Orthorhombic Y2Mn3Ge5 from first principles

The starting structure is that of Y2Ru3Ge5 (Ibam), with Ru replaced by Mn.

Method
VASP relaxed the atoms and the lattice in PBE, with PBE PAW potentials (Mn_pv, Ge_d, Y_sv), a 520 eV cutoff, Gaussian smearing of 0.1 eV and 5×5×5 k-points along the computed cell's own vectors. The spins are collinear and spin–orbit coupling is left out, so no moment has an orbital part. An atom's moment is the part within a sphere round it, so the atoms' moments needn't add up to the cell's. In a test, such moments on V to Ni lay typically 0.2 to 0.4 μB from measured ordered moments. In a test, a search of spin orders like the one below ended with antiparallel spins for three in four known antiferromagnets, and with parallel ones for seven in eight ferromagnets.

Computing times, on virtual CPUs of a shared Intel Xeon server
Method | k-points | Work | Runs | Total CPU time
PBE (VASP) | 5×5×5 | 1 cell of 20 atoms, relaxed | 6 | 14 h
A total includes any relaxation, mostly from another method's geometry, and further runs for band edges, spin states, other properties or references, whose cells and meshes can differ.

The PBE formation energy is against the pure elements, each relaxed by the same method, and has no fitted corrections. In a test on known compounds, such values lay typically 0.05 eV per atom from measured enthalpies, and over 0.18 in one case of ten. It doesn't show whether the crystal is stable against other compounds.

Results
Net spin moment of the 20-atom cell: PBE gives 1.63 μB
Formation energy: PBE gives −0.434 eV/atom
Volume: PBE gives 17.00 Å³ per atom

In PBE the state given has antiparallel spins that don't cancel, and no gap or one of under 0.1 eV. Its spins started with sizes of 4 μB on Mn. The crystal was first relaxed from a start with parallel spins, and two other patterns of signs were then tried at that geometry. The lower lay 25 meV per atom of Mn below the first state, so it was relaxed in its turn and is the one given. The first had parallel spins, with a net moment of 6.68 μB for this cell. An order that wasn't tried may lie lower. The relaxation kept the symmetry of the atoms and their starting spins. Any distortions of under 0.02 Å were then averaged out.

Structure
The crystal is orthorhombic (Ibam). Its 20-atom cell in fractional coordinates:
a, b, c = 8.368, 8.368, 8.368 Å; α, β, γ = 108.8°, 84.52°, 140.64°
Mn 0.6463 0.918 0.5643
Mn 0.8537 0.418 0.2717
Mn 0.1463 0.582 0.7283
Mn 0.3537 0.082 0.4357
Mn 0.25 0.25 0
Mn 0.75 0.75 0
Ge 0.9584 0.75 0.2084
Ge 0.4116 0.3142 0.7258
Ge 0.0884 0.8142 0.9026
Ge 0.25 0.75 0.5
Ge 0.4584 0.25 0.2084
Ge 0.75 0.25 0.5
Ge 0.5884 0.6858 0.2742
Ge 0.5416 0.75 0.7916
Ge 0.9116 0.1858 0.0974
Ge 0.0416 0.25 0.7916
Y 0.8586 0.7354 0.594
Y 0.6414 0.2354 0.8768
Y 0.1414 0.2646 0.406
Y 0.3586 0.7646 0.1232

Spin moments in μB, in the same order of atoms:
PBE: 1.60 1.60 1.60 1.60 −2.08 −2.08 −0.03 −0.01 −0.01 −0.06 −0.03 −0.06 −0.01 −0.03 −0.01 −0.03 −0.05 −0.05 −0.05 −0.05